Tetragonal NaLaZr2O6 from first principles

NaLaZr2O6 was derived from NaLaTi2O6 (P4/mmm; itself made from SrTiO3 by substitution) by replacing Ti by Zr.

How was it computed?
Quantum ESPRESSO relaxed the cell in PBEsol, with GBRV 1.5 ultrasoft PBEsol pseudopotentials, cutoffs of 45 Ry for the orbitals and 360 Ry for the density, and Gaussian smearing of 0.02 eV. That geometry also served for r2SCAN (VASP). A copy was also relaxed with the machine-learned potential SevenNet-0.

Computing times, on virtual CPUs of a shared server
Method | k-points | One run
PBEsol (Quantum ESPRESSO) | 7×7×3 | 5.1 min on 2 CPUs
r2SCAN (VASP) | 7×7×3 | not given
SevenNet-0 | n/a | under 1 s on 1 CPU
One run is the wall time to compute the 10-atom cell from scratch, at fixed geometry with those k-points, plus any analysis of its bands, orbitals and charges, which differs between methods.

A machine-learned potential finds that this structure, once disturbed, distorts and gains at least 76 meV per atom.

What does the calculation predict?
Band gap (eV): PBEsol gives 3.12, r2SCAN gives 3.71
Formation energy (eV/atom): PBEsol gives −3.230, SevenNet-0 gives −3.119
Volume per atom (Å³): PBEsol gives 13.74, SevenNet-0 gives 14.40
Bulk modulus (GPa): SevenNet-0 gives 162

In PBEsol the gap is indirect; the valence edge is mainly O p; the conduction edge is mainly Zr d.

What is known of its stability?
At 0 K, SevenNet-0 finds it unstable, with imaginary vibration at the zone centre (down to 90i cm⁻¹).

Where are the atoms?
data_NaLaZr2O6
_symmetry_space_group_name_H-M 'P4/mmm'
_symmetry_Int_Tables_number 123
_cell_length_a 4.067
_cell_length_b 4.067
_cell_length_c 8.307
_cell_angle_alpha 90
_cell_angle_beta 90
_cell_angle_gamma 90
loop_
_atom_site_label
_atom_site_fract_x
_atom_site_fract_y
_atom_site_fract_z
O1 0 0.5 0.2152
O2 0.5 0.5 0
O3 0.5 0.5 0.5
Na1 0 0 0.5
Zr1 0.5 0.5 0.2531
La1 0 0 0